Relaxed structures: TaV4Cr

In TaV4Cr, one Ta atom in 4 was replaced by Zr, Nb or Mo. All runs used one cell of 24 atoms, in which the atoms and the lattice relaxed.

TaV4Cr (F-43m), relaxed in PBE:
{"group": "F-43m", "cell": {"a": 6.989}, "sites": [["Cr", "4d", 0.25, 0.25, 0.75], ["Ta", "4a", 0, 0, 0], ["V", "16e", 0.1251, 0.1251, 0.3749]]}

Zr substituting for Ta in TaV4Cr (F-43m), 1 in 4, relaxed in PBE:
{"group": "P-43m", "cell": {"a": 7.017}, "sites": [["Cr", "4e", 0.2529, 0.2529, 0.7471], ["Ta", "3c", 0, 0.5, 0.5], ["V", "4e", 0.3754, 0.3754, 0.3754], ["V", "12i", 0.1271, 0.1271, 0.3783], ["Zr", "1a", 0, 0, 0]]}

Nb substituting for Ta in TaV4Cr (F-43m), 1 in 4, relaxed in PBE:
{"group": "P-43m", "cell": {"a": 6.992}, "sites": [["Cr", "4e", 0.2509, 0.2509, 0.7491], ["Nb", "1a", 0, 0, 0], ["Ta", "3c", 0, 0.5, 0.5], ["V", "4e", 0.375, 0.375, 0.375], ["V", "12i", 0.1252, 0.1252, 0.3751]]}

Mo substituting for Ta in TaV4Cr (F-43m), 1 in 4, relaxed in PBE:
{"group": "P-43m", "cell": {"a": 6.973}, "sites": [["Cr", "4e", 0.2523, 0.2523, 0.7477], ["Mo", "1a", 0, 0, 0], ["Ta", "3c", 0, 0.5, 0.5], ["V", "4e", 0.3745, 0.3745, 0.3745], ["V", "12i", 0.1237, 0.1237, 0.3728]]}
